Relaxed structures: Ni2Ge

The amount of Mn in Ni2Ge was varied, by putting it in place of one Ge atom in cells of 36, 18 and 12 atoms. In each cell the atoms and the lattice relaxed.

Ni2Ge (P63/mmc), relaxed in LDA (VASP):
{"group": "P6_3/mmc", "cell": {"a": 3.945, "c": 4.974}, "sites": [["Ge", "2d", "1/3", "2/3", 0.75], ["Ni", "2a", 0, 0, 0], ["Ni", "2c", "1/3", "2/3", 0.25]]}

Ni2Ge (P63/mmc), relaxed in rMS-RPBEl (VASP):
{"group": "P6_3/mmc", "cell": {"a": 3.99, "c": 5.017}, "sites": [["Ge", "2d", "1/3", "2/3", 0.75], ["Ni", "2a", 0, 0, 0], ["Ni", "2c", "1/3", "2/3", 0.25]]}

Mn substituting for Ge in Ni2Ge (P63/mmc), 8.33% Mn, spin-polarized, relaxed in PBEsol (our DFT code):
{"group": "P-62m", "cell": {"a": 6.889, "c": 9.997}, "sites": [["Ge", "1b", 0, 0, 0.5], ["Ge", "2c", "1/3", "2/3", 0], ["Ge", "2d", "1/3", "2/3", 0.5], ["Ge", "6i", 0, 0.6689, 0.246], ["Mn", "1a", 0, 0, 0], ["Ni", "2e", 0, 0, 0.2566], ["Ni", "3f", 0, 0.6609, 0], ["Ni", "3g", 0, 0.6672, 0.5], ["Ni", "4h", "1/3", "2/3", 0.2512], ["Ni", "6i", 0, 0.331, 0.1249], ["Ni", "6i", 0, 0.3352, 0.3753]]}

Mn substituting for Ge in Ni2Ge (P63/mmc), 16.7% Mn, spin-polarized, relaxed in PBEsol (our DFT code):
{"group": "R32", "cell": {"a": 6.9, "c": 14.927}, "sites": [["Ge", "6c", 0, 0, 0.1653], ["Ge", "9d", 0, 0.3356, 0], ["Mn", "3b", 0, 0, 0.5], ["Ni", "3a", 0, 0, 0], ["Ni", "6c", 0, 0, 0.3293], ["Ni", "9e", 0, 0.3391, 0.5], ["Ni", "18f", 0.0021, 0.6716, 0.5831]]}

Mn substituting for Ge in Ni2Ge (P63/mmc), 25% Mn, spin-polarized, relaxed in PBEsol (our DFT code):
12
Lattice="3.9801 0 0 -1.9901 3.4469 0 0 0 9.9466" pbc="T T T"
Ni 0 2.298 1.178
Ge 1.99 1.149 1.349
Ni 0 0 2.5
Ni 1.99 1.149 3.73
Mn 0 2.298 3.73
Ni 0 0 4.96
Ge 1.99 1.149 6.111
Ni 0 2.298 6.282
Ni 0 0 7.463
Ni 1.99 1.149 8.703
Ge 0 2.298 8.703
Ni 0 0 9.944

Mn substituting for Ge in Ni2Ge (P63/mmc), 25% Mn, spin-polarized, relaxed in LDA (VASP):
12
Lattice="3.9455 0 0 -1.9728 3.4169 0 0 0 9.8523" pbc="T T T"
Ni 0 0 0.002
Ni 0 2.278 1.182
Ge 1.973 1.139 1.329
Ni 0 0 2.488
Ni 1.973 1.139 3.695
Mn 0 2.278 3.695
Ni 0 0 4.901
Ge 1.973 1.139 6.06
Ni 0 2.278 6.207
Ni 0 0 7.387
Ni 1.973 1.139 8.621
Ge 0 2.278 8.621

Mn substituting for Ge in Ni2Ge (P63/mmc), 25% Mn, spin-polarized, relaxed in rMS-RPBEl (VASP):
12
Lattice="4.004 0 0 -2.002 3.4676 0 0 0 9.9995" pbc="T T T"
Ni 0 2.312 1.161
Ge 2.002 1.156 1.371
Ni 0 0 2.498
Ni 2.002 1.156 3.75
Mn 0 2.312 3.75
Ni 0 0 5.002
Ge 2.002 1.156 6.128
Ni 0 2.312 6.339
Ni 0 0 7.508
Ni 2.002 1.156 8.75
Ge 0 2.312 8.75
Ni 0 0 9.991

Mn substituting for Ge in Ni2Ge (P63/mmc), 25% Mn, spin-polarized, relaxed in HSE06 (our DFT code) (doubtful):
12
Lattice="4.0476 0 0 -2.0238 3.5053 0 0 0 10.1036" pbc="T T T"
Ni 0 2.337 1.12
Ge 2.024 1.168 1.423
Ni 0 0 2.508
Ni 2.024 1.168 3.789
Mn 0 2.337 3.789
Ni 0 0 5.07
Ge 2.024 1.168 6.154
Ni 0 2.337 6.457
Ni 0 0 7.62
Ni 2.024 1.168 8.841
Ge 0 2.337 8.841
Ni 0 0 10.062
